Crystal record: AuCuGa2Te2Se2 (C2)

AuCuGa2Te2Se2 was modelled from AuCuIn2Te4 (I-42m) by replacing In by Ga, then replacing 50% of the Te by Se in an ordered pattern.

How was it computed?
Structure relaxed by r2SCAN in our DFT code. Relaxed separately: the hybrid HSE06 (VASP) and PBEsol (our DFT code).

Computing times, on virtual CPUs of a shared AMD EPYC server
Method | k-points | One run
r2SCAN (our DFT code) | 5×5×5 | 1.7 min on 1 CPU
r2SCAN (VASP) | 5×5×5 | not given
PBEsol (our DFT code) | 5×5×5 | 67 s on 1 CPU
r2SCAN+SOC (our DFT code) | 5×5×5 | 2.9 min on 2 CPUs
HISS (our DFT code) | 3×3×3 | 97 s on 1 CPU
HSE06 (VASP) | 3×3×3 | not given
One run is the wall time to compute the 8-atom cell from scratch, at fixed geometry with those k-points, plus any analysis of its bands, orbitals and charges, which differs between methods. Semilocal runs correct the energies, forces and stresses of HISS (our DFT code) and HSE06 (VASP) for a coarse k-mesh, and a single run's time leaves them out.

Spin-orbit coupling is left out of the properties listed below, though the crystal holds Te. The HSE06 k-mesh is coarse, which can put its gap about 0.1 eV off.

Where are the atoms?
Monoclinic, C2 (No. 5), with a = 13.334 Å, b = 5.860 Å, c = 5.892 Å, β = 116.1°
Cu 2a (0, 0.030, 0)
Ga 4c (0.2500, 0.495, 0.230)
Se 4c (0.3716, 0.736, 0.111)
Te 4c (0.1218, 0.762, 0.357)
Au 2b (0, 0.486, 1/2)

Ga has 2 Se at 2.47 and 2 Te at 2.66 Å; Cu has 2 Se at 2.41 and 2 Te at 2.55 Å.

What is known of its stability?
At 0 K, r2SCAN finds no imaginary vibration at the zone centre, though the machine-learned potential PET-MAD-S 1.6+D3(BJ) finds a vibration that is very soft or unstable. Its r2SCAN energy of mixing from AuCuGa2Te4 and AuCuGa2Se4 in the I-42m structure is +11 meV/atom.

What does the calculation predict?
Property | r2SCAN | HSE06 | PBEsol
Band gap (eV) | 0.00 | 0.44 | 0.00
Formation energy (eV/atom) | −0.362 | −0.424 | −0.265
Volume per atom (Å³) | 25.84 | 25.92 | 25.38
Bulk modulus (GPa) | n/a | n/a | 61
Shear modulus (GPa) | n/a | n/a | 22
Debye temperature from elasticity (K) | n/a | n/a | 206

It has no band gap in r2SCAN. The hybrid HISS in our DFT code disagrees on the band gap, giving 0.85 eV.